TiCu (P-6m2)

The starting structure is that of Ti (P6_3/mmc), with 1/2 of the Ti replaced by Cu in one ordered arrangement.

How was it computed?
PBEsol: plane-wave DFT (VASP), gave the structure
SevenNet-l3i5: machine-learned potential, relaxed for itself

Computing times, on virtual CPUs of a shared server
Method | k-points | One run
PBEsol (VASP) | 16×16×8 | 34 s on 1 CPU
r2SCAN (VASP) | 16×16×8 | 4.4 min on 1 CPU
SevenNet-l3i5 | n/a | under 1 s on 1 CPU
One run is the wall time to compute the 2-atom cell from scratch, at fixed geometry with those k-points, plus any analysis of its bands, orbitals and charges, which differs between methods.

A machine-learned potential finds that this structure, once disturbed, distorts and gains at least 126 meV per atom. The density of states is a broadened average over interpolated bands, and can be 20% or more from the value at the Fermi level itself. The Fermi velocity is from interpolated bands, which at times puts it 10 to 20% too low.

Where are the atoms?
data_TiCu
_symmetry_space_group_name_H-M 'P-6m2'
_symmetry_Int_Tables_number 187
_cell_length_a 2.649
_cell_length_b 2.649
_cell_length_c 4.527
_cell_angle_alpha 90
_cell_angle_beta 90
_cell_angle_gamma 120
loop_
_atom_site_label
_atom_site_fract_x
_atom_site_fract_y
_atom_site_fract_z
Ti1 0 0 0
Cu1 0.6667 0.3333 0.5

What does the calculation predict?
Property | PBEsol | SevenNet-l3i5
Formation energy (eV/atom) | 0.100 | 0.153
Volume per atom (Å³) | 13.76 | 14.91
Density of states at E_F (states/eV per atom) | 1.10 | n/a
Highest phonon at Γ (cm⁻¹) | n/a | 178
Mean Fermi velocity (10⁵ m/s) | 2.9 | n/a

It has no band gap in PBEsol, and the states at the Fermi level are mainly Ti d. The force field EAM disagrees on the highest TO phonon at Γ, giving 282 cm⁻¹. Local-orbital vdW-DF-cx in the program SIESTA disagrees on the highest TO phonon at Γ, giving 266 cm⁻¹.

What is known of its stability?
At 0 K, local-orbital vdW-DF-cx in the program SIESTA finds no imaginary vibration at the zone centre, though SevenNet-l3i5 finds it unstable against strain. In PBEsol another structure, of space group P4/nmm, lies 243 meV/atom lower.